Relaxed structures: MgHf4InN2

One point defect at a time was put into MgHf4InN2: N vacancy; Hf-on-In antisite. The perfect cell has 32 atoms. Its lattice was held, and the atoms relaxed.

MgHf4InN2 (P-6m2), relaxed in PBEsol:
{"group": "P-6m2", "cell": {"a": 3.216, "c": 14.895}, "sites": [["Hf", "2g", 0, 0, 0.3366], ["Hf", "2h", "1/3", "2/3", 0.1717], ["In", "1d", "1/3", "2/3", 0.5], ["Mg", "1a", 0, 0, 0], ["N", "2i", "2/3", "1/3", 0.254]]}

A neutral N vacancy in MgHf4InN2 (P-6m2), 32-atom cell, relaxed in r2SCAN:
{"group": "P3m1", "cell": {"a": 6.468, "c": 15.0}, "sites": [["Hf", "1a", 0, 0, 0.3351], ["Hf", "1a", 0, 0, 0.6646], ["Hf", "1c", "2/3", "1/3", 0.1738], ["Hf", "1c", "2/3", "1/3", 0.8268], ["Hf", "3d", 0.1625, 0.3249, 0.1719], ["Hf", "3d", 0.1665, 0.3331, 0.8284], ["Hf", "3d", 0.5003, 0.0006, 0.6634], ["Hf", "3d", 0.5026, 0.0053, 0.3359], ["In", "1c", "2/3", "1/3", 0.5], ["In", "3d", 0.1662, 0.3325, 0.5002], ["Mg", "1a", 0, 0, 0.0007], ["Mg", "3d", 0.5009, 0.0019, 0.0004], ["N", "1b", "1/3", "2/3", 0.7456], ["N", "3d", 0.3322, 0.1661, 0.7455], ["N", "3d", 0.3344, 0.1672, 0.2542]]}

A neutral N vacancy in MgHf4InN2 (P-6m2), 32-atom cell, relaxed in PBEsol:
{"group": "P3m1", "cell": {"a": 6.432, "c": 14.895}, "sites": [["Hf", "1b", "1/3", "2/3", 0.174], ["Hf", "1b", "1/3", "2/3", 0.8267], ["Hf", "1c", "2/3", "1/3", 0.3351], ["Hf", "1c", "2/3", "1/3", 0.6644], ["Hf", "3d", 0.1669, 0.3337, 0.6633], ["Hf", "3d", 0.1693, 0.3386, 0.336], ["Hf", "3d", 0.3334, 0.1667, 0.8283], ["Hf", "3d", 0.3411, 0.1706, 0.1719], ["In", "1b", "1/3", "2/3", 0.5], ["In", "3d", 0.3343, 0.1671, 0.5], ["Mg", "1c", "2/3", "1/3", 0.0008], ["Mg", "3d", 0.1677, 0.3354, 0.0007], ["N", "1a", 0, 0, 0.7455], ["N", "3d", 0.0008, 0.5004, 0.2542], ["N", "3d", 0.5005, 0.0009, 0.7455]]}

A neutral Hf-on-In antisite in MgHf4InN2 (P-6m2), 32-atom cell, relaxed in r2SCAN:
{"group": "P-6m2", "cell": {"a": 6.468, "c": 15.0}, "sites": [["Hf", "1b", 0, 0, 0.5], ["Hf", "2g", 0, 0, 0.168], ["Hf", "2h", "1/3", "2/3", 0.3391], ["Hf", "6n", 0.0004, 0.5002, 0.1707], ["Hf", "6n", 0.3292, 0.1646, 0.3336], ["In", "3k", 0.5049, 0.0098, 0.5], ["Mg", "1c", "1/3", "2/3", 0], ["Mg", "3j", 0.332, 0.166, 0], ["N", "2i", "2/3", "1/3", 0.2511], ["N", "6n", 0.1678, 0.3356, 0.2516]]}

A neutral Hf-on-In antisite in MgHf4InN2 (P-6m2), 32-atom cell, relaxed in PBEsol:
{"group": "P-6m2", "cell": {"a": 6.432, "c": 14.895}, "sites": [["Hf", "1b", 0, 0, 0.5], ["Hf", "2g", 0, 0, 0.1685], ["Hf", "2h", "1/3", "2/3", 0.3383], ["Hf", "6n", 0.0004, 0.5002, 0.1711], ["Hf", "6n", 0.3295, 0.1648, 0.334], ["In", "3k", 0.5042, 0.0084, 0.5], ["Mg", "1c", "1/3", "2/3", 0], ["Mg", "3j", 0.332, 0.166, 0], ["N", "2i", "2/3", "1/3", 0.2517], ["N", "6n", 0.1675, 0.335, 0.2519]]}
